Relaxed structures: MgCd2SnO4

Hydrostatic pressure was applied to MgCd2SnO4. The atoms and the lattice relaxed at each pressure.

MgCd2SnO4 (Imm2), at 5 GPa, relaxed in r2SCAN (VASP):
{"group": "Imm2", "cell": {"a": 5.613, "b": 5.756, "c": 7.044}, "sites": [["Cd", "2a", 0, 0, 0.1259], ["Cd", "2b", 0, 0.5, 0.8515], ["Mg", "2a", 0, 0, 0.6761], ["O", "8e", 0.2457, 0.2719, 0.2414], ["Sn", "2b", 0, 0.5, 0.3808]]}

MgCd2SnO4 (Imm2), at 5 GPa, relaxed in PBEsol (VASP):
{"group": "Imm2", "cell": {"a": 5.611, "b": 5.726, "c": 6.865}, "sites": [["Cd", "2a", 0, 0, 0.1214], ["Cd", "2b", 0, 0.5, 0.8605], ["Mg", "2a", 0, 0, 0.6689], ["O", "8e", 0.2458, 0.2702, 0.2408], ["Sn", "2b", 0, 0.5, 0.3859]]}

MgCd2SnO4 (Imm2), at 10 GPa, relaxed in r2SCAN (VASP):
{"group": "Imm2", "cell": {"a": 5.563, "b": 5.698, "c": 6.641}, "sites": [["Cd", "2a", 0, 0, 0.1152], ["Cd", "2b", 0, 0.5, 0.8705], ["Mg", "2a", 0, 0, 0.6629], ["O", "8e", 0.2463, 0.2718, 0.2404], ["Sn", "2b", 0, 0.5, 0.3898]]}

MgCd2SnO4 (Imm2), at 10 GPa, relaxed in PBEsol (VASP):
{"group": "Imm2", "cell": {"a": 5.564, "b": 5.662, "c": 6.502}, "sites": [["Cd", "2a", 0, 0, 0.1104], ["Cd", "2b", 0, 0.5, 0.8796], ["Mg", "2a", 0, 0, 0.6548], ["O", "8e", 0.2468, 0.2699, 0.2401], ["Sn", "2b", 0, 0.5, 0.3949]]}

MgCd2SnO4 (Imm2), at 15 GPa, relaxed in r2SCAN (VASP):
{"group": "Imm2", "cell": {"a": 5.523, "b": 5.652, "c": 6.398}, "sites": [["Cd", "2a", 0, 0, 0.1079], ["Cd", "2b", 0, 0.5, 0.8824], ["Mg", "2a", 0, 0, 0.6525], ["O", "8e", 0.2468, 0.272, 0.2402], ["Sn", "2b", 0, 0.5, 0.3966]]}

MgCd2SnO4 (Imm2), at 15 GPa, relaxed in PBEsol (VASP):
{"group": "Imm2", "cell": {"a": 5.526, "b": 5.611, "c": 6.287}, "sites": [["Cd", "2a", 0, 0, 0.1028], ["Cd", "2b", 0, 0.5, 0.8909], ["Mg", "2a", 0, 0, 0.6441], ["O", "8e", 0.2476, 0.2698, 0.2402], ["Sn", "2b", 0, 0.5, 0.4013]]}

MgCd2SnO4 (Imm2), at 20 GPa, relaxed in r2SCAN (VASP):
{"group": "Imm2", "cell": {"a": 5.489, "b": 5.611, "c": 6.227}, "sites": [["Cd", "2a", 0, 0, 0.1018], ["Cd", "2b", 0, 0.5, 0.8909], ["Mg", "2a", 0, 0, 0.644], ["O", "8e", 0.2471, 0.272, 0.2403], ["Sn", "2b", 0, 0.5, 0.402]]}

MgCd2SnO4 (Imm2), at 20 GPa, relaxed in PBEsol (VASP):
{"group": "Imm2", "cell": {"a": 5.491, "b": 5.569, "c": 6.131}, "sites": [["Cd", "2a", 0, 0, 0.0967], ["Cd", "2b", 0, 0.5, 0.8989], ["Mg", "2a", 0, 0, 0.635], ["O", "8e", 0.2482, 0.2696, 0.2407], ["Sn", "2b", 0, 0.5, 0.4068]]}
